WHf2S6 (P-31m)

WHf2S6 was built from WTi2O6 (P-31m) by replacing O by S, then replacing Ti by Hf.

Structure relaxed by PBEsol in the program GPAW. Relaxed separately: the machine-learned potential PET-OMat-S and LDA (VASP).

Computing times, on virtual CPUs of a shared Intel Xeon server
Method | k-points | One run
PBEsol (GPAW) | 6×6×6 | 2.3 min on 2 CPUs
LDA (VASP) | 6×6×6 | not given
r2SCAN (Quantum ESPRESSO) | 6×6×6 | not given
OFR2 (VASP) | 6×6×6 | not given
PET-OMat-S | n/a | under 1 s on 1 CPU
One run is the wall time to compute the 9-atom cell from scratch, at fixed geometry with those k-points, plus any analysis of its bands, orbitals and charges, which differs between methods.

The formation energy's elemental references include the S8 molecule. The density of states is a broadened average over interpolated bands, and can be 20% or more from the value at the Fermi level itself.

Method | Formation energy (eV/atom) | Volume per atom (Å³) | Bulk modulus (GPa) | Density of states within 0.4 eV of E_F (states/eV per atom)
PBEsol | −1.067 | 19.76 | n/a | 0.54
PET-OMat-S | −1.002 | 20.48 | 104 | n/a
LDA | −1.179 | 19.32 | n/a | 0.54

It has no band gap in PBEsol, and the states at the Fermi level are mainly W d and Hf d. The hybrid HSE06 in the program VASP has no result, as it failed a test of convergence.

At 0 K, PET-OMat-S finds no imaginary vibration in a supercell of 72 atoms.

Trigonal, P-31m (No. 162), with a = 6.160 Å, c = 5.411 Å
S 6k (0, 0.3262, 0.262)
Hf 2c (1/3, 2/3, 0)
W 1b (0, 0, 1/2)